Crystal record: TaSi5CGe5 (P3m1)

TaSi5CGe5 was derived from SnSi5CGe5 (P3m1; itself made from SiGe by substitution) by replacing Sn by Ta.

VASP relaxed the cell in r2SCAN, with PBE PAW potentials (C, Si, Ge_d, Ta_pv), a 520 eV cutoff, Gaussian smearing of 0.1 eV. That geometry also served for the hybrid HSE06 (VASP).

Computing times, on virtual CPUs of a shared Intel Xeon server
Method | k-points | One run
r2SCAN (VASP) | 10×10×2 | not given
r2SCAN (GPAW) | 10×10×2 | 3.1 min on 6 CPUs
rSCAN (VASP) | 10×10×2 | not given
MS0 (VASP) | 10×10×2 | not given
HSE06 (VASP) | 10×10×2 | not given
One run is the wall time to compute the 12-atom cell from scratch, at fixed geometry with those k-points, plus any analysis of its bands, orbitals and charges, which differs between methods. HSE06 (VASP) takes its exact exchange from every second k-point along each axis.

A machine-learned potential finds that this structure, once disturbed, distorts and gains at least 82 meV per atom. The formation energy's elemental references include diamond-cubic C. HSE06 tends to make a metal's bands too wide and its moments too large, so a GGA is often nearer to measurement. The density of states is a broadened average over interpolated bands, and can be 20% or more from the value at the Fermi level itself.

Method | Formation energy (eV/atom) | Volume per atom (Å³) | Density of states within 0.4 eV of E_F (states/eV per atom)
r2SCAN | 0.396 | 19.85 | 0.37
HSE06 | n/a | n/a | 0.29

It has no band gap in r2SCAN. It has none in HSE06 either. The tight-binding model GFN1-xTB disagrees on the density of states within 0.4 eV of E_F, giving 0.73 states/eV per atom.

At 0 K, the machine-learned potential PET-OMAD-S finds it unstable, with imaginary vibration in a supercell of 48 atoms (down to 67i cm⁻¹). In r2SCAN it is unstable against its elements.

data_TaSi5CGe5
_symmetry_space_group_name_H-M 'P3m1'
_symmetry_Int_Tables_number 156
_cell_length_a 3.761
_cell_length_b 3.761
_cell_length_c 19.454
_cell_angle_alpha 90
_cell_angle_beta 90
_cell_angle_gamma 120
loop_
_atom_site_label
_atom_site_fract_x
_atom_site_fract_y
_atom_site_fract_z
C1 0.3333 0.6667 0.5485
Si1 0 0 0.9835
Si2 0.6667 0.3333 0.3545
Si3 0 0 0.5208
Si4 0.3333 0.6667 0.6463
Si5 0.6667 0.3333 0.8149
Ge1 0.3333 0.6667 0.0328
Ge2 0.6667 0.3333 0.2313
Ge3 0 0 0.3979
Ge4 0.6667 0.3333 0.6927
Ge5 0 0 0.8606
Ta1 0.3333 0.6667 0.1664